Relaxed structures: HfSi2N4

The amount of Ga in HfSi2N4 was varied, by putting it in place of one Si atom (site 4 of 4) in cells of 28 and 14 atoms. In each cell the atoms and the lattice relaxed.

Ga substituting for Si (site 4 of 4) in HfSi2N4 (Pm), 12.5% Ga, spin-polarized, relaxed in LDA (VASP):
28
Lattice="0 -6.1197 0 7.6296 0 0.3968 -3.4827 3.0598 7.0143" pbc="T T T"
N 5.195 -2.952 0.387
N 5.195 -0.108 0.387
Ga 5.386 -4.59 1.333
Si 5.38 -1.53 1.363
Hf 2.259 -4.59 1.821
Hf 2.354 -1.53 1.771
N -0.838 -1.53 1.913
N -0.67 -4.59 1.961
N 4.088 -4.59 2.715
N 1.594 -3.014 2.733
N 4.191 -1.53 2.664
N 1.594 -0.046 2.733
Hf -0.356 -3.043 3.091
Hf -0.356 -0.017 3.091
Si 4.287 -1.53 4.4
Si 4.281 1.53 4.407
N 5.196 -3.054 4.87
N 5.196 -0.006 4.87
N 0.23 -3.051 5.097
N 0.23 -0.009 5.097
N 2.731 -1.53 5.239
N 2.722 1.53 5.196
Si 1.861 -3.08 5.676
Si 1.861 0.02 5.676
Si -1.295 -3.056 5.899
Si -1.295 -0.003 5.899
N -1.471 -1.53 6.748
N -1.493 1.53 6.719

Ga substituting for Si (site 4 of 4) in HfSi2N4 (Pm), 25% Ga, spin-polarized, relaxed in LDA (VASP):
14
Lattice="0 -3.0457 0 -7.6532 0 -0.7292 3.1958 0 -6.9741" pbc="T T T"
N 0.29 0 -6.989
Hf -1.676 -1.523 -6.068
Ga 1.048 -1.523 -6.005
N -5.093 -1.523 -5.726
N -2.578 0 -5.246
Hf -4.456 0 -4.668
N -0.224 -1.523 -4.561
Si -0.014 -1.523 -2.878
N -4.007 0 -2.623
N 0.875 0 -2.444
N -1.586 -1.523 -2.06
Si -5.576 0 -1.862
Si -2.511 0 -1.749
N -5.692 -1.523 -1.044
